Crystal record: VGeP (P4/nmm)

VGeP was built from TaSiP (P4/nmm) by replacing Si by Ge, then replacing Ta by V.

Our DFT code relaxed the cell in r2SCAN, with our DFT code's soft PAW datasets, plane waves to 500 eV, Gaussian smearing of 0.1 eV. That geometry also served for RPA@r2SCAN (VASP). A copy was also relaxed with the hybrid HSE06 (our DFT code) and PBEsol (our DFT code).

Computing times, on virtual CPUs of a shared AMD EPYC server
Method | k-points | One run
r2SCAN (our DFT code) | 10×10×5 | 46 s on 1 CPU
PBEsol (our DFT code) | 10×10×5 | 40 s on 1 CPU
revTPSS (VASP) | 10×10×5 | not given
HSE06 (our DFT code) | 8×8×4 | 1.8 min on 2 CPUs
HISS (our DFT code) | 8×8×4 | 79 s on 2 CPUs
RPA@r2SCAN (VASP) | n/a | not given
PBEsol+DMFT (w2dynamics) | 14×14×6 | not given
One run is the wall time to compute the 6-atom cell from scratch, at fixed geometry with those k-points, plus any analysis of its bands, orbitals and charges, which differs between methods. The RPA's time for a cell covers about twenty starts of its program, on the primitive cell and several k-meshes, which count as one run. DMFT's k-points and times are for primitive cells, which can have fewer atoms, and one run covers its bands and all the iterations of its loop.

The formation energy's elemental references include orthorhombic P. The RPA's numerical error is about 5 meV per atom in a crystal with a clear gap and 15 in one without, or at times three times that, so it doesn't resolve smaller differences. HSE06 tends to make a metal's bands too wide and its moments too large, so a GGA is often nearer to measurement. The density of states is a broadened average over interpolated bands, and can be 20% or more from the value at the Fermi level itself.

Tetragonal, P4/nmm (No. 129, origin choice 1), with a = 3.395 Å, c = 7.379 Å
Ge 2a (0, 0, 0)
P 2c (0, 1/2, 0.397)
V 2c (1/2, 0, 0.270)

Property | Method and value
Formation energy (eV/atom) | r2SCAN gives −0.319, HSE06 gives −0.373, PBEsol gives −0.403, RPA@r2SCAN gives −0.326
Volume per atom (Å³) | r2SCAN gives 14.17, HSE06 gives 13.87, PBEsol gives 13.87
Bulk modulus (GPa) | HSE06 gives 168, PBEsol gives 161
Density of states at E_F (states/eV per atom) | r2SCAN gives 0.28, HSE06 gives 0.15, PBEsol gives 0.30
Shear modulus (GPa) | HSE06 gives 128, PBEsol gives 115
Debye temperature from elasticity (K) | HSE06 gives 623, PBEsol gives 591
Highest phonon at Γ (cm⁻¹) | r2SCAN gives 409, HSE06 gives 435, PBEsol gives 410

It has no band gap in r2SCAN, and the states at the Fermi level are mainly V d. It has none in HSE06 or HISS either. Dynamical mean-field theory (PBEsol+DMFT in w2dynamics; U = 4.9 eV and J = 0.64 eV on V d; a static U of 2 eV on P p) describes the paramagnet at 600 K. Such results depend on U and J, and some true Mott insulators stay metals. The paramagnet is a Fermi liquid. It has a mass enhancement of 1.2 and no large unscreened d moment.

At 0 K, r2SCAN finds no imaginary vibration at the zone centre.